Relaxed structures: CdZn2S3

In CdZn2S3, one Cd atom in 6 (site 2 of 2) was replaced by Al, Ag or In. All runs used one cell of 36 atoms, in which the atoms and the lattice relaxed.

CdZn2S3 (Cm), relaxed in r2SCAN+D3(BJ)-ATM:
{"group": "Cm", "cell": {"a": 14.526, "b": 3.889, "c": 9.352, "beta": 105.86}, "sites": [["Cd", "2a", 0.1107, 0, 0.2269], ["Cd", "2a", 0.4396, 0, 0.8863], ["S", "2a", 0.1037, 0.5, 0.0586], ["S", "2a", 0.1556, 0.5, 0.6784], ["S", "2a", 0.2699, 0, 0.4162], ["S", "2a", 0.3139, 0, 0.0241], ["S", "2a", 0.4314, 0.5, 0.7166], ["S", "2a", 0.4787, 0.5, 0.3528], ["Zn", "2a", 0.0589, 0, 0.609], ["Zn", "2a", 0.2234, 0.5, 0.9396], ["Zn", "2a", 0.2787, 0.5, 0.5569], ["Zn", "2a", 0.3855, 0, 0.2847]]}

Al substituting for Cd (site 2 of 2) in CdZn2S3 (Cm), 1 in 6, relaxed in r2SCAN:
36
Lattice="-7.2755 -5.8497 0.0121 -7.2755 5.8497 0.0121 2.5271 0 -9.0132" pbc="T T T"
Zn -0.837 -1.95 -8.45
Zn -8.221 -0.001 -8.414
Zn -0.945 1.951 -8.426
Cd -4.18 -3.893 -8.036
Cd -4.18 -0.006 -8.036
Al -4.2 3.9 -7.907
S -11.7 -0.137 -6.553
S -4.425 2.087 -6.565
S -4.452 -1.95 -6.469
S -7.802 -3.897 -6.09
S -7.802 -0.002 -6.09
S -7.814 3.9 -6.098
Zn -6.577 -1.95 -5.477
Zn 0.683 -0.014 -5.502
Zn -6.592 1.964 -5.49
Zn -2.644 -1.95 -5.018
Zn -9.899 -0.041 -5
Zn -2.624 1.991 -5.012
S -2.86 0.013 -3.766
S -10.135 1.937 -3.754
S -10.176 -1.95 -3.702
S -6.052 -1.95 -3.175
S -13.328 0.008 -3.183
S -6.053 1.941 -3.196
Zn -4.872 -3.898 -2.567
Zn -4.872 -0.002 -2.567
Zn -4.938 3.9 -2.531
Cd -8.29 -1.95 -2.035
Cd -1.019 0.01 -2.032
Cd -8.294 1.94 -2.02
S -8.712 -3.886 -0.51
S -8.712 -0.013 -0.51
S -8.454 3.9 -0.368
S -4.484 -0.023 -0.218
S -11.76 1.973 -0.206
S -12.018 -1.95 -0.051

Al substituting for Cd (site 2 of 2) in CdZn2S3 (Cm), 1 in 6, relaxed in PBEsol:
36
Lattice="-7.2194 -5.8118 0.0084 -7.2194 5.8118 0.0084 2.5031 0 -8.9497" pbc="T T T"
Zn -0.842 -1.937 -8.392
Zn -8.162 -0.003 -8.361
Zn -0.943 1.94 -8.369
Cd -4.153 -3.87 -7.978
Cd -4.153 -0.004 -7.978
Al -4.169 3.875 -7.863
S -11.616 -0.126 -6.506
S -4.396 2.063 -6.515
S -4.418 -1.937 -6.429
S -7.742 -3.872 -6.054
S -7.742 -0.002 -6.054
S -7.754 3.875 -6.062
Zn 0.674 -0.013 -5.463
Zn -6.545 1.95 -5.455
Zn -6.53 -1.937 -5.442
Zn -2.621 -1.937 -4.982
Zn -9.823 -0.037 -4.97
Zn -2.604 1.974 -4.978
S -10.098 -1.937 -3.683
S -2.838 0.012 -3.737
S -10.057 1.925 -3.728
S -6.012 -1.937 -3.154
S -13.23 0.008 -3.166
S -6.01 1.929 -3.174
Zn -4.841 -3.873 -2.547
Zn -4.841 -0.002 -2.547
Zn -4.902 3.875 -2.515
Cd -8.231 -1.937 -2.025
Cd -1.011 0.01 -2.019
Cd -8.231 1.927 -2.011
S -8.636 -3.863 -0.514
S -8.636 -0.011 -0.514
S -8.403 3.875 -0.387
S -4.454 -0.021 -0.216
S -11.674 1.958 -0.208
S -11.905 -1.937 -0.074

Al substituting for Cd (site 2 of 2) in CdZn2S3 (Cm), 1 in 6, relaxed in r2SCAN+D3(BJ)-ATM:
36
Lattice="-7.2521 -5.8239 0.0174 -7.2521 5.8239 0.0174 2.5256 0 -8.9782" pbc="T T T"
Zn -0.828 -1.941 -8.415
Zn -8.193 -0.004 -8.372
Zn -0.941 1.946 -8.39
Cd -4.161 -3.876 -8.004
Cd -4.161 -0.007 -8.004
Al -4.18 3.883 -7.869
S -11.661 -0.133 -6.514
S -4.409 2.074 -6.532
S -4.434 -1.941 -6.439
S -7.775 -3.88 -6.058
S -7.775 -0.003 -6.058
S -7.784 3.883 -6.067
Zn -6.553 -1.941 -5.452
Zn 0.686 -0.011 -5.483
Zn -6.566 1.953 -5.465
Zn -2.628 -1.941 -4.996
Zn -9.863 -0.042 -4.973
Zn -2.611 1.983 -4.99
S -10.141 -1.941 -3.677
S -2.846 0.013 -3.748
S -10.098 1.928 -3.731
S -6.028 -1.941 -3.159
S -13.281 0.008 -3.161
S -6.029 1.934 -3.178
Zn -4.852 -3.882 -2.554
Zn -4.852 -0.001 -2.554
Zn -4.916 3.883 -2.511
Cd -8.254 -1.941 -2.022
Cd -1.009 0.011 -2.023
Cd -8.261 1.931 -2.005
S -8.689 -3.868 -0.501
S -8.689 -0.014 -0.501
S -8.429 3.883 -0.361
S -4.471 -0.023 -0.214
S -11.723 1.965 -0.197
S -11.983 -1.941 -0.043

Ag substituting for Cd (site 2 of 2) in CdZn2S3 (Cm), 1 in 6, spin-polarized, relaxed in r2SCAN:
36
Lattice="-7.2894 -5.8103 0.0381 -7.2894 5.8103 0.0381 2.5642 0 -9.052" pbc="T T T"
Zn -0.833 -1.937 -8.501
Zn -8.138 -0.021 -8.471
Zn -0.849 1.958 -8.509
Cd -4.13 -3.923 -7.983
Cd -4.13 0.05 -7.983
Ag -4.064 3.874 -7.982
S -4.458 -1.937 -6.474
S -11.756 -0.048 -6.406
S -4.466 1.985 -6.444
S -7.826 -3.876 -6.105
S -7.826 0.003 -6.105
S -7.84 3.874 -6.093
Zn -6.592 -1.937 -5.479
Zn 0.701 -0.006 -5.508
Zn -6.588 1.943 -5.47
Zn -2.648 -1.937 -5.024
Zn -9.926 -0.011 -4.993
Zn -2.636 1.948 -5.031
S -10.148 -1.937 -3.7
S -2.876 0.004 -3.743
S -10.165 1.933 -3.705
S -6.08 -1.937 -3.169
S -6.09 1.943 -3.157
S -13.379 -0.007 -3.119
Zn -4.898 -3.881 -2.547
Zn -4.898 0.007 -2.547
Zn -4.874 3.874 -2.534
Cd -8.309 -1.937 -1.997
Cd -1.033 -0.037 -2.029
Cd -8.322 1.974 -1.991
S -8.641 -3.886 -0.481
S -8.641 0.012 -0.481
S -8.624 3.874 -0.423
S -11.802 -1.937 -0.177
S -4.523 0.004 -0.197
S -11.812 1.933 -0.159

Ag substituting for Cd (site 2 of 2) in CdZn2S3 (Cm), 1 in 6, spin-polarized, relaxed in PBEsol:
36
Lattice="-7.2338 -5.7664 0.0339 -7.2338 5.7664 0.0339 2.5398 0 -8.9803" pbc="T T T"
Zn -0.83 -1.922 -8.435
Zn -8.085 -0.023 -8.404
Zn -0.852 1.945 -8.438
Cd -4.106 -3.891 -7.925
Cd -4.106 0.047 -7.925
Ag -4.046 3.844 -7.926
S -4.424 -1.922 -6.428
S -11.664 -0.052 -6.375
S -4.43 1.974 -6.409
S -7.766 -3.847 -6.061
S -7.767 0.003 -6.061
S -7.776 3.844 -6.051
Zn 0.7 -0.003 -5.467
Zn -6.545 -1.922 -5.441
Zn -6.534 1.925 -5.433
Zn -2.621 -1.922 -4.988
Zn -9.852 -0.008 -4.961
Zn -2.618 1.93 -4.995
S -10.075 -1.922 -3.676
S -2.855 0.003 -3.713
S -10.089 1.919 -3.679
S -6.038 -1.922 -3.146
S -13.28 -0.007 -3.101
S -6.047 1.929 -3.135
Zn -4.865 -3.851 -2.526
Zn -4.865 0.007 -2.526
Zn -4.841 3.844 -2.51
Cd -8.249 -1.922 -1.989
Cd -1.027 -0.039 -2.015
Cd -8.26 1.961 -1.981
S -8.577 -3.856 -0.484
S -8.577 0.012 -0.484
S -8.546 3.844 -0.42
S -11.73 -1.922 -0.17
S -4.49 0.004 -0.195
S -11.724 1.918 -0.161

Ag substituting for Cd (site 2 of 2) in CdZn2S3 (Cm), 1 in 6, spin-polarized, relaxed in r2SCAN+D3(BJ)-ATM:
36
Lattice="-7.2656 -5.7834 0.0402 -7.2656 5.7834 0.0402 2.5586 0 -9.0205" pbc="T T T"
Zn -0.83 -1.928 -8.469
Zn -0.844 1.949 -8.477
Zn -8.11 -0.021 -8.437
Cd -4.112 -3.908 -7.954
Cd -4.112 0.052 -7.954
Ag -4.041 3.856 -7.954
S -4.444 -1.928 -6.45
S -11.718 -0.052 -6.377
S -4.452 1.98 -6.418
S -7.8 -3.858 -6.081
S -7.8 0.003 -6.081
S -7.817 3.856 -6.069
Zn -6.57 -1.928 -5.459
Zn 0.697 -0.007 -5.489
Zn -6.569 1.935 -5.449
Zn -2.639 -1.928 -5.005
Zn -9.89 -0.012 -4.972
Zn -2.624 1.94 -5.012
S -10.111 -1.928 -3.681
S -2.865 0.004 -3.728
S -10.131 1.923 -3.688
S -6.058 -1.928 -3.158
S -13.335 -0.007 -3.105
S -6.07 1.935 -3.146
Zn -4.88 -3.863 -2.537
Zn -4.88 0.008 -2.537
Zn -4.856 3.856 -2.526
Cd -8.276 -1.928 -1.986
Cd -1.027 -0.04 -2.022
Cd -8.292 1.967 -1.982
S -8.614 -3.869 -0.475
S -8.614 0.013 -0.475
S -8.597 3.856 -0.413
S -11.763 -1.928 -0.176
S -4.509 0.004 -0.197
S -11.774 1.923 -0.156

In substituting for Cd (site 2 of 2) in CdZn2S3 (Cm), 1 in 6, spin-polarized, relaxed in r2SCAN:
36
Lattice="-7.3178 -5.8553 0.0621 -7.3178 5.8553 0.0621 2.6034 0 -9.0932" pbc="T T T"
Zn -0.777 1.942 -8.55
Zn -0.843 -1.952 -8.499
Zn -8.095 0.01 -8.488
Cd -4.1 -3.902 -7.999
Cd -4.1 -0.001 -7.999
In -4.036 3.904 -7.949
S -4.468 -1.952 -6.465
S -11.837 0.044 -6.351
S -4.519 1.907 -6.413
S -7.865 -3.896 -6.111
S -7.865 -0.007 -6.111
S -7.868 3.904 -6.072
Zn -6.608 -1.952 -5.475
Zn 0.657 0.018 -5.503
Zn -6.661 1.934 -5.44
Zn -2.66 -1.952 -5.015
Zn -9.956 0.015 -4.972
Zn -2.638 1.937 -5.034
S -10.164 -1.952 -3.731
S -2.869 -0.002 -3.731
S -10.187 1.954 -3.669
S -6.102 -1.952 -3.157
S -13.416 -0.005 -3.083
S -6.098 1.957 -3.145
Zn -4.865 3.904 -2.613
Zn -4.906 -3.901 -2.547
Zn -4.906 -0.002 -2.547
Cd -8.354 -1.952 -1.985
Cd -1.013 -0.027 -2.033
Cd -8.331 1.979 -1.971
S -8.645 -3.917 -0.469
S -8.645 0.014 -0.469
S -8.684 3.904 -0.396
S -11.709 -1.952 -0.236
S -4.53 0.003 -0.181
S -11.848 1.949 -0.119

In substituting for Cd (site 2 of 2) in CdZn2S3 (Cm), 1 in 6, spin-polarized, relaxed in PBEsol:
36
Lattice="-7.2716 -5.8162 0.0494 -7.2716 5.8162 0.0494 2.5718 0 -9.0161" pbc="T T T"
Zn -0.792 1.924 -8.471
Zn -0.871 -1.939 -8.431
Zn -8.063 0.015 -8.422
Cd -4.099 -3.88 -7.944
Cd -4.099 0.003 -7.944
In -4.053 3.877 -7.931
S -4.443 -1.939 -6.425
S -4.485 1.905 -6.373
S -11.756 0.034 -6.324
S -7.811 -3.871 -6.069
S -7.811 -0.006 -6.069
S -7.819 3.877 -6.038
Zn 0.654 0.013 -5.458
Zn -6.566 -1.939 -5.439
Zn -6.617 1.926 -5.409
Zn -2.642 -1.939 -4.982
Zn -2.617 1.928 -4.997
Zn -9.888 0.011 -4.947
S -10.102 -1.939 -3.706
S -2.858 0 -3.71
S -10.13 1.938 -3.661
S -6.067 -1.939 -3.136
S -13.334 -0.006 -3.077
S -6.063 1.945 -3.127
Zn -4.843 3.877 -2.586
Zn -4.88 -3.876 -2.53
Zn -4.88 -0.002 -2.53
Cd -8.301 -1.939 -1.981
Cd -1.014 -0.019 -2.03
Cd -8.285 1.958 -1.981
S -8.596 -3.892 -0.48
S -8.595 0.014 -0.48
S -8.66 3.877 -0.439
S -11.644 -1.939 -0.23
S -4.51 0.007 -0.183
S -11.781 1.932 -0.133

In substituting for Cd (site 2 of 2) in CdZn2S3 (Cm), 1 in 6, spin-polarized, relaxed in r2SCAN+D3(BJ)-ATM:
36
Lattice="-7.2886 -5.8307 0.0669 -7.2886 5.8307 0.0669 2.5992 0 -9.0641" pbc="T T T"
Zn -0.831 -1.944 -8.469
Zn -8.059 0.01 -8.456
Zn -0.77 1.934 -8.523
Cd -4.074 -3.886 -7.969
Cd -4.074 -0.001 -7.969
In -3.999 3.887 -7.906
S -4.45 -1.944 -6.44
S -4.504 1.896 -6.385
S -11.792 0.048 -6.318
S -7.834 -3.879 -6.089
S -7.834 -0.008 -6.089
S -7.836 3.887 -6.046
Zn -6.582 -1.944 -5.454
Zn 0.652 0.019 -5.484
Zn -6.637 1.925 -5.417
Zn -2.646 -1.944 -4.995
Zn -2.624 1.927 -5.016
Zn -9.912 0.017 -4.949
S -10.12 -1.944 -3.714
S -2.854 -0.002 -3.715
S -10.143 1.946 -3.648
S -6.076 -1.944 -3.145
S -13.361 -0.005 -3.064
S -6.072 1.948 -3.131
Zn -4.844 3.887 -2.602
Zn -4.884 -3.885 -2.537
Zn -4.884 -0.003 -2.537
Cd -8.317 -1.944 -1.975
Cd -1.004 -0.031 -2.022
Cd -8.292 1.974 -1.955
S -8.611 -3.9 -0.461
S -8.611 0.013 -0.461
S -8.638 3.887 -0.375
S -11.662 -1.944 -0.238
S -4.511 0.001 -0.182
S -11.799 1.942 -0.115
